Relaxed structures: SrCaMgAsSb

In SrCaMgAsSb, every As atom was replaced by P or Bi. Each began in the structure of SrCaMgAsSb, and the atoms and the lattice relaxed within its symmetry.

SrCaMgAsSb (Cmc21), relaxed in r2SCAN:
{"group": "Cmc2_1", "cell": {"a": 4.498, "b": 17.168, "c": 7.669}, "sites": [["As", "4a", 0, 0.1675, 0.3993], ["Ca", "4a", 0, 0.0352, 0.6418], ["Mg", "4a", 0, 0.4038, 0.8092], ["Sb", "4a", 0, 0.4352, 0.4349], ["Sr", "4a", 0, 0.2106, 0.9995]]}

SrCaMgAsSb (Cmc21), relaxed in PBEsol:
{"group": "Cmc2_1", "cell": {"a": 4.478, "b": 16.979, "c": 7.544}, "sites": [["As", "4a", 0, 0.1685, 0.0977], ["Ca", "4a", 0, 0.0336, 0.8588], ["Mg", "4a", 0, 0.4035, 0.6895], ["Sb", "4a", 0, 0.4337, 0.0684], ["Sr", "4a", 0, 0.2107, 0.5009]]}

SrCaMgBiSb (Cmc21), relaxed in PBEsol:
{"group": "Cmc2_1", "cell": {"a": 4.739, "b": 18.117, "c": 7.26}, "sites": [["Bi", "4a", 0, 0.1728, 0.4329], ["Ca", "4a", 0, 0.0191, 0.652], ["Mg", "4a", 0, 0.4041, 0.8236], ["Sb", "4a", 0, 0.4388, 0.4319], ["Sr", "4a", 0, 0.1951, 0.9443]]}

SrCaMgPSb (Cmc21), held on the lattice of SrCaMgAsSb, relaxed in r2SCAN:
{"group": "Cmc2_1", "cell": {"a": 4.498, "b": 17.168, "c": 7.669}, "sites": [["Ca", "4a", 0, 0.0374, 0.6383], ["Mg", "4a", 0, 0.4028, 0.8092], ["P", "4a", 0, 0.1656, 0.3958], ["Sb", "4a", 0, 0.4341, 0.4339], ["Sr", "4a", 0, 0.214, 0.0075]]}

SrCaMgPSb (Cmc21), held on the lattice of SrCaMgAsSb, relaxed in PBEsol:
{"group": "Cmc2_1", "cell": {"a": 4.478, "b": 16.979, "c": 7.544}, "sites": [["Ca", "4a", 0, 0.036, 0.6376], ["Mg", "4a", 0, 0.4026, 0.8103], ["P", "4a", 0, 0.1663, 0.3982], ["Sb", "4a", 0, 0.4325, 0.4305], ["Sr", "4a", 0, 0.2146, 0.0081]]}
